Relaxed structures: Ti

In pure Ti, one Ti atom in 27 was replaced by Mn or Ta. All runs used one cell of 27 atoms, in which the atoms and the lattice relaxed.

Mn substituting for Ti in Ti (Fm-3m), 1 in 27, spin-polarized, relaxed in r2SCAN (VASP):
{"group": "Fm-3m", "cell": {"a": 12.322}, "sites": [["Mn", "4a", 0, 0, 0], ["Ti", "24e", 0, 0, 0.3349], ["Ti", "32f", 0.1669, 0.1669, 0.3331], ["Ti", "48h", 0, 0.1671, 0.1671]]}

Ta substituting for Ti in Ti (Fm-3m), 1 in 27, relaxed in r2SCAN (VASP):
{"group": "Fm-3m", "cell": {"a": 12.348}, "sites": [["Ta", "4a", 0, 0, 0], ["Ti", "24e", 0, 0, 0.3333], ["Ti", "32f", 0.1666, 0.1666, 0.3334], ["Ti", "48h", 0, 0.167, 0.167]]}

Ta substituting for Ti in Ti (Fm-3m), 1 in 27, relaxed in PBEsol (VASP):
{"group": "Fm-3m", "cell": {"a": 12.17}, "sites": [["Ta", "4a", 0, 0, 0], ["Ti", "24e", 0, 0, 0.3333], ["Ti", "32f", 0.1667, 0.1667, 0.3333], ["Ti", "48h", 0, 0.1672, 0.1672]]}
